Computed properties of LiPr2O3H (Immm)

LiPr2O3H was built from LiLa2O3H (Immm) by replacing La by Pr.

Our DFT code relaxed the cell in PBEsol, with our DFT code's soft PAW datasets, plane waves to 420 eV, Gaussian smearing of 0.1 eV. A copy was also relaxed with the machine-learned potential MACE-MPA-0.

Computing times, on virtual CPUs of a shared AMD EPYC server
Method | k-points | One run
PBEsol (our DFT code) | 10×10×10 | 2.2 min on 1 CPU
r2SCAN (our DFT code) | 10×10×10 | 94 s on 2 CPUs
mBEEF (VASP) | 10×10×10 | not given
MACE-MPA-0 | n/a | under 1 s on 1 CPU
One run is the wall time to compute the 7-atom cell from scratch, at fixed geometry with those k-points, plus any analysis of its bands, orbitals and charges, which differs between methods.

PBEsol: Without U the 4f levels lie too near the Fermi level. Bulk LiPr2O3H was computed with parallel spins. At its relaxed geometry under PBEsol, the lower of two antiparallel starts ends about 55 meV per magnetic atom higher, and no other order was tried.

The crystal is orthorhombic (Immm). Its primitive cell in fractional coordinates:
a, b, c = 3.424, 3.659, 6.681 Å; α, β, γ = 105.89°, 104.85°, 90°
H 0.5 0 0
Li 0 0 0
O 0 0.5 0
O 0.8236 0.8236 0.6472
O 0.1764 0.1764 0.3528
Pr 0.6372 0.6372 0.2744
Pr 0.3628 0.3628 0.7256

Formation energy (eV/atom): PBEsol gives −2.553, MACE-MPA-0 gives −2.583
Spin moment per atom (μB): PBEsol gives 0.57
Volume per atom (Å³): PBEsol gives 11.09, MACE-MPA-0 gives 12.08
Bulk modulus (GPa): MACE-MPA-0 gives 133

It has no band gap in PBEsol, and the states at the Fermi level are mainly Pr f. The hybrid HSE06 in our DFT code has no result, as its electronic state failed the program's own checks.

The measured lattice constant a is 3.51022 Å at 298 K (Iwasaki et al., 2018), while PBEsol gives 3.424 Å. The measured lattice constant b is 3.70743 Å at 298 K (Iwasaki et al., 2018), while PBEsol gives 3.659 Å. The measured lattice constant c is 12.7269 Å at 298 K (Iwasaki et al., 2018), while PBEsol gives 12.386 Å. The measured volume per atom is 11.83 Å³ at 298 K (Iwasaki et al., 2018), while PBEsol gives 11.09 Å³.

At 0 K, MACE-MPA-0 finds no imaginary vibration in a supercell of 56 atoms.